Crystal record: AgTiAl2 (P4mm)

AgTiAl2 was modelled from AgCuAl2 (P4mm; itself made from Ag by substitution) by replacing Cu by Ti.

Method
VASP relaxed the cell in PBEsol, with PBE PAW potentials (Al, Ti_sv, Ag), a 500 eV cutoff, Gaussian smearing of 0.1 eV. A copy was also relaxed with the machine-learned potential PET-OMat-S.

Computing times, on virtual CPUs of a shared server
Method | k-points | One run
PBEsol (VASP) | 14×14×5 | 39 s on 1 CPU
PET-OMat-S | n/a | under 1 s on 1 CPU
One run is the wall time to compute the 4-atom cell from scratch, at fixed geometry with those k-points, plus any analysis of its bands, orbitals and charges, which differs between methods.

The plasma energy is the unscreened one, from the bands' slopes on the Fermi surface, which was sampled on a fine grid of its own, and not on the k-mesh. It is not the plasmon's energy, which is shifted by transitions between bands. Among metals that have been measured, Drude fits to optical data mostly come within 10% of such values for simple and noble metals. They are up to about 40% lower for transition metals and their compounds, and lower still for strongly correlated ones. The mean over directions is a root mean square, and can be far from the value in any one direction: here the values in the basal plane and along c differ by a factor of up to 1.9. The product ρλ of resistivity and mean free path follows from the Fermi surface alone, which was sampled on a fine grid of its own, and not on the k-mesh. It assumes one mean free path λ for all electrons, and gives neither ρ nor λ by itself. The smaller it is, the less resistivity a thin film's or wire's surfaces add. As a guide to real films it is rough: among metals that have been measured, fits to resistivity against thickness match it for some, and are larger for most, at times tenfold. The mean over directions is a harmonic one, and can be far from the value in any one direction: here the values in the basal plane and along c differ by a factor of up to 2.8.

Structure
Tetragonal, P4mm (No. 99), with a = 2.964 Å, c = 7.319 Å
Al 1b (1/2, 1/2, 0.247), 1a (0, 0, 0.503)
Ti 1b (1/2, 1/2, 0.738)
Ag 1a (0, 0, 0.013)

Properties
Method | Formation energy (eV/atom) | Volume per atom (Å³) | Drude plasma energy (mean over directions), in eV | Resistivity times mean free path, ρλ (mean over directions), in 10⁻¹⁶ Ω m²
PBEsol | −0.130 | 16.07 | 4.06 | 14.0
PET-OMat-S | −0.117 | 16.65 | n/a | n/a

It has no band gap in PBEsol, and the states at the Fermi level are mainly Ti d.

Stability
At 0 K, PBEsol finds no imaginary vibration at the zone centre.